Crystal record: Pd3AuCu2Sn8 (Pm)

This crystal was derived from Pd2CuSn4 (R-3m) by replacing 25% of the Pd by Au in an ordered pattern.

Method
The geometry is from r2SCAN (our DFT code, 500 eV cutoff) under symmetry constraints. Values from the hybrid HSE06 (our DFT code), PBEsol (our DFT code) and the machine-learned potential PET-MAD-S 1.6 follow a separate relaxation.

Computing times, on virtual CPUs of a shared AMD EPYC server
Method | k-points | One run
r2SCAN (our DFT code) | 8×5×4 | 2.8 min on 4 CPUs
r2SCAN (VASP) | 8×5×4 | not given
PBEsol (our DFT code) | 8×5×4 | 5 min on 1 CPU
r2SCAN+D3(BJ)-ATM (our DFT code) | 8×5×4 | 2.3 min on 2 CPUs
HSE12s (our DFT code) | 8×5×4 | 2.6 min on 12 CPUs
HSE06 (our DFT code) | 8×5×4 | 2.3 min on 12 CPUs
PET-MAD-S 1.6 | n/a | under 1 s on 1 CPU
One run is the wall time to compute the 14-atom cell from scratch, at fixed geometry with those k-points, plus any analysis of its bands, orbitals and charges, which differs between methods.

HSE06 tends to make a metal's bands too wide and its moments too large, so a GGA is often nearer to measurement. The density of states is a broadened average over interpolated bands, and can be 20% or more from the value at the Fermi level itself.

Structure
The crystal is monoclinic (Pm). Its primitive cell in POSCAR format:
Pd3AuCu2Sn8
1.0
0 0 -4.3094
-1.9894 7.2912 0
9.4538 0.0053 0
Cu Au Pd Sn
2 1 3 8
Direct
0 0.9994 0.001
0.5 0.5044 0.0025
0 0.9049 0.7165
0.5 0.4019 0.7142
0 0.0963 0.2854
0.5 0.5963 0.2877
0 0.8008 0.3908
0.5 0.298 0.3947
0 0.2033 0.5975
0.5 0.6889 0.5956
0.5 0.1352 0.8741
0 0.6141 0.868
0.5 0.8781 0.1345
0 0.3785 0.1375

Properties
Formation energy (eV/atom): r2SCAN gives −0.216, HSE06 gives −0.294, PBEsol gives −0.295, PET-MAD-S 1.6 gives −0.216
Volume per atom (Å³): r2SCAN gives 21.22, HSE06 gives 21.26, PBEsol gives 20.86, PET-MAD-S 1.6 gives 21.31
Bulk modulus (GPa): PET-MAD-S 1.6 gives 82
Density of states within 0.4 eV of E_F (states/eV per atom): r2SCAN gives 0.36, HSE06 gives 0.32, PBEsol gives 0.38

It has no band gap in r2SCAN. It has none in HSE12s or HSE06 either.

Stability
At 0 K, PET-MAD-S 1.6 finds no imaginary vibration at the zone centre.